Relaxed structures: AlB7N8

In AlB7N8, every Al atom was replaced by Sc, In or Sb. Each began in the structure of AlB7N8, and the atoms and the lattice relaxed within its symmetry.

AlB7N8 (Amm2), unstable to distortion according to a learned potential, relaxed in rev-vdW-DF2 (VASP):
{"group": "Amm2", "cell": {"a": 2.571, "b": 12.84, "c": 9.058}, "sites": [["Al", "2b", 0.5, 0, 0.2416], ["B", "2a", 0, 0, 0.5135], ["B", "2a", 0, 0, 0.9756], ["B", "2b", 0.5, 0, 0.7451], ["B", "4d", 0, 0.2498, 0.3384], ["B", "4e", 0.5, 0.2487, 0.0874], ["N", "2a", 0, 0, 0.3606], ["N", "2a", 0, 0, 0.8198], ["N", "2b", 0.5, 0, 0.0495], ["N", "2b", 0.5, 0, 0.59], ["N", "4d", 0, 0.2473, 0.1716], ["N", "4e", 0.5, 0.2494, 0.9215]]}

SbB7N8 (Amm2), held on the lattice of AlB7N8, relaxed in rev-vdW-DF2 (VASP):
{"group": "Amm2", "cell": {"a": 2.571, "b": 12.841, "c": 9.058}, "sites": [["B", "2a", 0, 0, 0.0121], ["B", "2a", 0, 0, 0.5885], ["B", "2b", 0.5, 0, 0.7997], ["B", "4d", 0, 0.2493, 0.7853], ["B", "4e", 0.5, 0.2495, 0.5356], ["N", "2a", 0, 0, 0.4424], ["N", "2a", 0, 0, 0.8628], ["N", "2b", 0.5, 0, 0.0717], ["N", "2b", 0.5, 0, 0.6512], ["N", "4d", 0, 0.2487, 0.6192], ["N", "4e", 0.5, 0.2489, 0.8695], ["Sb", "2b", 0.5, 0, 0.2858]]}
